Computed properties of Zr2PtZn (P4mm)

This crystal was built from Ti2PtZn (P4mm; itself made from TiCu by substitution) by replacing Ti by Zr.

How was it computed?
Structure relaxed by PBE in the program VASP. Relaxed separately: the machine-learned potential MACE-MPA-0.

Computing times, on virtual CPUs of a shared server
Method | k-points | One run
PBE (VASP) | 11×11×6 | 77 s on 1 CPU
LAK (VASP) | 11×11×6 | 6.2 min on 2 CPUs
MACE-MPA-0 | n/a | under 1 s on 1 CPU
One run is the wall time to compute the 4-atom cell from scratch, at fixed geometry with those k-points, plus any analysis of its bands, orbitals and charges, which differs between methods.

The density of states is a broadened average over interpolated bands, and can be 20% or more from the value at the Fermi level itself. The Fermi velocity is from interpolated bands, which at times puts it 10 to 20% too low.

Where are the atoms?
data_Zr2PtZn
_symmetry_space_group_name_H-M 'P4mm'
_symmetry_Int_Tables_number 99
_cell_length_a 3.402
_cell_length_b 3.402
_cell_length_c 6.538
_cell_angle_alpha 90
_cell_angle_beta 90
_cell_angle_gamma 90
loop_
_atom_site_label
_atom_site_fract_x
_atom_site_fract_y
_atom_site_fract_z
Zr1 0 0 0.3418
Zr2 0.5 0.5 0.6488
Zn1 0 0 0.897
Pt1 0.5 0.5 0.1124

What is known of its stability?
At 0 K, MACE-MPA-0 finds no imaginary vibration in a supercell of 16 atoms.

What does the calculation predict?
Property | PBE | MACE-MPA-0
Formation energy (eV/atom) | −0.568 | −0.546
Volume per atom (Å³) | 18.92 | 18.73
Bulk modulus (GPa) | n/a | 126
Density of states at E_F (states/eV per atom) | 0.62 | n/a
Mean Fermi velocity (10⁵ m/s) | 4.1 | n/a

It has no band gap in PBE.